Relaxed structures: NiCu

In NiCu, every Ni atom was replaced by Co or Pt. Each began in the structure of NiCu, and the atoms and the lattice relaxed within its symmetry.

NiCu (C2), spin-polarized, relaxed in PBEsol (VASP):
{"group": "C2", "cell": {"a": 8.604, "b": 4.956, "c": 4.303, "beta": 109.74}, "sites": [["Cu", "2a", 0, 0.4992, 0], ["Cu", "2b", 0, 0.2501, 0.5], ["Cu", "4c", 0.2494, 0.001, 0.4975], ["Ni", "2a", 0, 0.9959, 0], ["Ni", "2b", 0, 0.7539, 0.5], ["Ni", "4c", 0.2482, 0.7495, 0.9959]]}

NiCu (C2), spin-polarized, relaxed in WC (SIESTA):
{"group": "C2", "cell": {"a": 8.604, "b": 4.954, "c": 4.306, "beta": 109.73}, "sites": [["Cu", "2a", 0, 0.4992, 0], ["Cu", "2b", 0, 0.2503, 0.5], ["Cu", "4c", 0.2496, 0.001, 0.498], ["Ni", "2a", 0, 0.9966, 0], ["Ni", "2b", 0, 0.7538, 0.5], ["Ni", "4c", 0.2487, 0.749, 0.9966]]}

CoCu (C2), spin-polarized, relaxed in WC (SIESTA):
{"group": "C2", "cell": {"a": 8.645, "b": 4.955, "c": 4.344, "beta": 110.33}, "sites": [["Co", "2a", 0, 0.9888, 0], ["Co", "2b", 0, 0.7634, 0.5], ["Co", "4c", 0.2448, 0.746, 0.9889], ["Cu", "2a", 0, 0.4928, 0], ["Cu", "2b", 0, 0.256, 0.5], ["Cu", "4c", 0.2499, 0.5036, 0.5006]]}

PtCu (C2), relaxed in PBEsol (VASP):
{"group": "C2", "cell": {"a": 9.273, "b": 5.354, "c": 4.575, "beta": 109.56}, "sites": [["Cu", "2a", 0, 0.4978, 0], ["Cu", "2b", 0, 0.249, 0.5], ["Cu", "4c", 0.2497, 0.5001, 0.4984], ["Pt", "2a", 0, 0.0056, 0], ["Pt", "2b", 0, 0.7375, 0.5], ["Pt", "4c", 0.2475, 0.255, 0.9927]]}

PtCu (C2), relaxed in WC (SIESTA):
{"group": "C2", "cell": {"a": 9.287, "b": 5.362, "c": 4.588, "beta": 109.56}, "sites": [["Cu", "2a", 0, 0.4973, 0], ["Cu", "2b", 0, 0.2497, 0.5], ["Cu", "4c", 0.2492, 0.4999, 0.4977], ["Pt", "2a", 0, 0.0056, 0], ["Pt", "2b", 0, 0.7379, 0.5], ["Pt", "4c", 0.2476, 0.2549, 0.9921]]}

PtCu (C2), held on the lattice of NiCu, relaxed in PBEsol (VASP):
{"group": "C2", "cell": {"a": 8.604, "b": 4.956, "c": 4.303, "beta": 109.74}, "sites": [["Cu", "2a", 0, 0.4992, 0], ["Cu", "2b", 0, 0.2477, 0.5], ["Cu", "4c", 0.2481, 0.4975, 0.4934], ["Pt", "2a", 0, 0.0087, 0], ["Pt", "2b", 0, 0.7356, 0.5], ["Pt", "4c", 0.2464, 0.2569, 0.9856]]}

PtCu (C2), held on the lattice of NiCu, relaxed in WC (SIESTA):
{"group": "C2", "cell": {"a": 8.604, "b": 4.954, "c": 4.306, "beta": 109.72}, "sites": [["Cu", "2a", 0, 0.4991, 0], ["Cu", "2b", 0, 0.2478, 0.5], ["Cu", "4c", 0.2479, 0.4972, 0.4929], ["Pt", "2a", 0, 0.0088, 0], ["Pt", "2b", 0, 0.7355, 0.5], ["Pt", "4c", 0.2463, 0.2572, 0.9849]]}
